Relaxed structures: CdGa2O4

A uniaxial stress strained CdGa2O4 along [110]. Positive strain is tensile. Indices refer to the conventional cell of the ordered crystal (Fd-3m). The atoms and the rest of the lattice relaxed, so that the only stress is the imposed one.

CdGa2O4 (Fd-3m), -2% uniaxial strain along [110], relaxed in PBE (Quantum ESPRESSO):
{"group": "Imma", "cell": {"a": 6.055, "b": 6.166, "c": 8.871}, "sites": [["Cd", "4e", 0, 0.25, 0.6279], ["Ga", "4a", 0, 0, 0], ["Ga", "4c", 0.25, 0.25, 0.25], ["O", "8h", 0, 0.0344, 0.2299], ["O", "8i", 0.2168, 0.25, 0.0194]]}

CdGa2O4 (Fd-3m), -1% uniaxial strain along [110], relaxed in PBE (Quantum ESPRESSO):
{"group": "Imma", "cell": {"a": 6.116, "b": 6.172, "c": 8.803}, "sites": [["Cd", "4e", 0, 0.25, 0.6265], ["Ga", "4a", 0, 0, 0], ["Ga", "4c", 0.25, 0.25, 0.25], ["O", "8h", 0, 0.0352, 0.231], ["O", "8i", 0.2154, 0.25, 0.0187]]}

CdGa2O4 (Fd-3m), +1% uniaxial strain along [110], relaxed in PBE (Quantum ESPRESSO):
{"group": "Imma", "cell": {"a": 6.183, "b": 6.24, "c": 8.668}, "sites": [["Cd", "4e", 0, 0.25, 0.3735], ["Ga", "4a", 0, 0, 0], ["Ga", "4d", 0.25, 0.25, 0.75], ["O", "8h", 0, 0.0372, 0.7672], ["O", "8i", 0.2134, 0.25, 0.9832]]}

CdGa2O4 (Fd-3m), +2% uniaxial strain along [110], relaxed in PBE (Quantum ESPRESSO):
{"group": "Imma", "cell": {"a": 6.189, "b": 6.302, "c": 8.6}, "sites": [["Cd", "4e", 0, 0.25, 0.3719], ["Ga", "4a", 0, 0, 0], ["Ga", "4d", 0.25, 0.25, 0.75], ["O", "8h", 0, 0.0384, 0.7664], ["O", "8i", 0.2128, 0.25, 0.9843]]}

CdGa2O4 (Fd-3m), +2% uniaxial strain along [110], other dimensions held, relaxed in PBE (Quantum ESPRESSO):
{"group": "Imma", "cell": {"a": 6.178, "b": 6.302, "c": 8.737}, "sites": [["Cd", "4e", 0, 0.25, 0.3718], ["Ga", "4a", 0, 0, 0], ["Ga", "4d", 0.25, 0.25, 0.75], ["O", "8h", 0, 0.0374, 0.7679], ["O", "8i", 0.2138, 0.25, 0.9829]]}
